LaCdSi (I41md)

LaCdSi was derived from LaZnSi (I41md) by replacing Zn by Ag, then replacing Ag by Cd.

r2SCAN: meta-GGA DFT, gave the structure
PBEsol: plane-wave DFT, relaxed for itself
PET-OMAD-S: machine-learned potential, relaxed for itself

Computing times, on virtual CPUs of a shared Intel Xeon server
Method | k-points | One run
r2SCAN | 9×9×9 | 2.6 min on 2 CPUs
PBEsol | 9×9×9 | 2.1 min on 1 CPU
PET-OMAD-S | n/a | under 1 s on 1 CPU
One run is the wall time to compute the 6-atom cell from scratch, at fixed geometry with those k-points, plus any analysis of its bands, orbitals and charges, which differs between methods.

The density of states is a broadened average over interpolated bands, and can be 20% or more from the value at the Fermi level itself.

The crystal is tetragonal (I41md). Its primitive cell in JSON:
{"lattice_angstrom": [[-4.4234, 0.0, 0.0], [0.0, -4.4234, 0.0], [-2.2117, 2.2117, 7.7412]], "species": ["Si", "Si", "Cd", "Cd", "La", "La"], "fractional": [[0.5826, 0.4174, 0.8348], [0.3326, 0.1674, 0.3348], [0.417, 0.583, 0.166], [0.167, 0.333, 0.666], [0.0005, 0.9995, 0.999], [0.7505, 0.7495, 0.499]]}

Property | r2SCAN | PBEsol | PET-OMAD-S
Formation energy (eV/atom) | −0.559 | −0.508 | −0.464
Volume per atom (Å³) | 25.24 | 24.29 | 24.15
Bulk modulus (GPa) | n/a | 76 | n/a
Density of states at E_F (states/eV per atom) | 0.56 | 0.65 | n/a
Shear modulus (GPa) | n/a | 47 | n/a
Debye temperature from elasticity (K) | n/a | 309 | n/a
Highest phonon at Γ (cm⁻¹) | 310 | 314 | 308

It has no band gap in r2SCAN.

At 0 K, r2SCAN finds no imaginary vibration at the zone centre, though PET-OMAD-S finds it unstable, with imaginary vibration at the zone centre (down to 46i cm⁻¹).